CsLiSe (Cmcm)

CsLiSe was built from CsCuSe (Cmcm) by replacing Cu by Li.

Method
We optimised the atoms and lattice with plane-wave PBEsol in GPAW, keeping the symmetry. For comparison we relaxed it with the hybrid HSE06 (VASP), the machine-learned potential PET-MAD-S 1.6+D3(BJ) and r2SCAN (VASP).

Computing times, on virtual CPUs of a shared Intel Xeon server
Method | k-points | One run
PBEsol (GPAW) | 5×5×5 | 80 s on 2 CPUs
r2SCAN (VASP) | 5×5×5 | not given
PBEsol0 (VASP) | 3×3×3 | not given
HSE06 (VASP) | 3×3×3 | not given
PET-MAD-S 1.6+D3(BJ) | n/a | under 1 s on 1 CPU
One run is the wall time to compute the 6-atom cell from scratch, at fixed geometry with those k-points, plus any analysis of its bands, orbitals and charges, which differs between methods. Semilocal runs correct the energies, forces and stresses of HSE06 (VASP) for a coarse k-mesh, and a single run's time leaves them out.

The HSE06 k-mesh is coarse, which can put its gap about 0.05 eV off.

Properties
Property | Method and value
Band gap (eV) | PBEsol gives 1.83, HSE06 gives 2.79, r2SCAN gives 2.38
Formation energy (eV/atom) | PBEsol gives −1.010, HSE06 gives −1.152, PET-MAD-S 1.6+D3(BJ) gives −1.213, r2SCAN gives −1.221
Volume per atom (Å³) | PBEsol gives 37.55, HSE06 gives 39.25, PET-MAD-S 1.6+D3(BJ) gives 37.92, r2SCAN gives 39.00
Bulk modulus (GPa) | PBEsol gives 12
Harmonic-mean electron mass (m_e) | PBEsol gives 0.322, HSE06 gives 0.342, r2SCAN gives 0.349
Harmonic-mean hole mass (m_e) | PBEsol gives 1.18, HSE06 gives 1.33, r2SCAN gives 1.36
Shear modulus (GPa) | PBEsol gives 5
Debye temperature from elasticity (K) | PBEsol gives 125

In PBEsol the gap is direct; the valence edge is mainly Se p; the conduction edge is mainly Se s and Cs s.

Stability
At 0 K, PBEsol finds it unstable, with imaginary vibration at the zone centre (down to 88i cm⁻¹).

Structure
{"space_group": "Cmcm (No. 63)", "abc_angstrom": [5.204, 16.241, 5.332], "angles": [90, 90, 90], "sites": [["Li", "4a", 0, 0, 0], ["Se", "4c", 0, 0.1196, 0.25], ["Cs", "4c", 0, 0.3372, 0.25]]}